Relaxed structures: Ta5Ni

In Ta5Ni, every Ta atom was replaced by Sc, V or Mn. Each began in the structure of Ta5Ni, and the atoms and the lattice relaxed within its symmetry.

Ta5Ni (P63/mmc), relaxed in PBEsol (VASP):
{"group": "P6_3/mmc", "cell": {"a": 5.321, "c": 8.28}, "sites": [["Ni", "2a", 0, 0, 0], ["Ta", "4f", "1/3", "2/3", 0.0595], ["Ta", "6h", 0.1695, 0.339, 0.75]]}

V5Ni (P63/mmc), held on the lattice of Ta5Ni, spin-polarized, relaxed in PBEsol (VASP):
{"group": "P6_3/mmc", "cell": {"a": 5.321, "c": 8.28}, "sites": [["Ni", "2a", 0, 0, 0], ["V", "4f", "1/3", "2/3", 0.0526], ["V", "6h", 0.1736, 0.3473, 0.75]]}
